Crystal record: LaV5O12 (R-3m)

The starting structure is that of LaSb5O12 (R-3m), with Sb replaced by V.

Method
VASP relaxed the atoms and the lattice in PBE+U, with PBE PAW potentials (O, V_pv, La), a 520 eV cutoff, Gaussian smearing of 0.05 eV, U = 3.25 eV on V d and 4×4×4 k-points along the computed cell's own vectors. r2SCAN was run once at that geometry, with no U, from the same starting spins. The spins are collinear and spin–orbit coupling is left out, so no moment has an orbital part. An atom's moment is the part within a sphere round it, so the atoms' moments needn't add up to the cell's. In a test, such moments on V to Ni lay typically 0.2 to 0.4 μB from measured ordered moments. In a test, a search of spin orders like the one below ended with antiparallel spins for three in four known antiferromagnets, and with parallel ones for seven in eight ferromagnets.

Computing times, on virtual CPUs of a shared server
Method | k-points | Work | Runs | Total CPU time
PBE+U (VASP) | 4×4×4 | 1 cell of 18 atoms, relaxed | 5 | 2.5 h
r2SCAN (VASP) | 4×4×4 | 1 cell of 18 atoms, fixed geometry | 1 | 40 min
A total includes any relaxation, mostly from another method's geometry, and further runs for band edges, spin states, other properties or references, whose cells and meshes can differ.

A machine-learned potential finds that the relaxed structure, once disturbed, distorts and gains about 10 meV per atom or more. In a metal, r2SCAN tends to overstate moments. The PBE+U formation energy is against the pure elements, each relaxed by the same method but with no U on V. It includes the fitted corrections of Wang et al. (2021) that the Materials Project uses: −0.687 eV for each O and −1.700 eV for each V. In a test on known compounds, such values lay typically 0.05 eV per atom from measured enthalpies, and over 0.18 in one case of ten. It doesn't show whether the crystal is stable against other compounds.

Results
Net spin moment of the 18-atom cell: PBE+U gives 4.00 μB, r2SCAN gives 3.98 μB
Formation energy: PBE+U gives −2.440 eV/atom
Volume: PBE+U gives 12.98 Å³ per atom

In PBE+U the state given has parallel spins, and no gap or one of under 0.1 eV. Its spins started with sizes of 3 μB on V. The crystal was first relaxed from a start with parallel spins, and two other patterns of signs were then tried at that geometry. The first state is the one given. The nearest other had antiparallel spins that cancel, and lay 24 meV per atom of V above it. An order that wasn't tried may lie lower. The relaxation kept the symmetry of the atoms and their starting spins. Any distortions of under 0.02 Å were then averaged out.

Structure
The crystal is trigonal (R-3m). Its 18-atom cell in fractional coordinates:
a, b, c = 6.693, 6.693, 6.693 Å; α, β, γ = 64.66°, 64.66°, 64.66°
O 0.6602 0.0491 0.6602
O 0.0491 0.6602 0.6602
O 0.6602 0.6602 0.0491
O 0.3398 0.9509 0.3398
O 0.9509 0.3398 0.3398
O 0.3398 0.3398 0.9509
O 0.6041 0.2361 0.2361
O 0.2361 0.6041 0.2361
O 0.2361 0.2361 0.6041
O 0.7639 0.3959 0.7639
O 0.7639 0.7639 0.3959
O 0.3959 0.7639 0.7639
V 0.5 0 0.5
V 0 0.5 0.5
V 0.5 0.5 0
V 0.8343 0.8343 0.8343
V 0.1657 0.1657 0.1657
La 0.5 0.5 0.5

Spin moments in μB, in the same order of atoms:
PBE+U: −0.06 −0.06 −0.06 −0.06 −0.06 −0.06 −0.08 −0.08 −0.08 −0.08 −0.08 −0.08 0.83 0.83 0.83 1.09 1.09 0.00
r2SCAN: −0.05 −0.05 −0.05 −0.05 −0.05 −0.05 −0.09 −0.09 −0.09 −0.09 −0.09 −0.09 0.81 0.81 0.81 1.03 1.03 0.00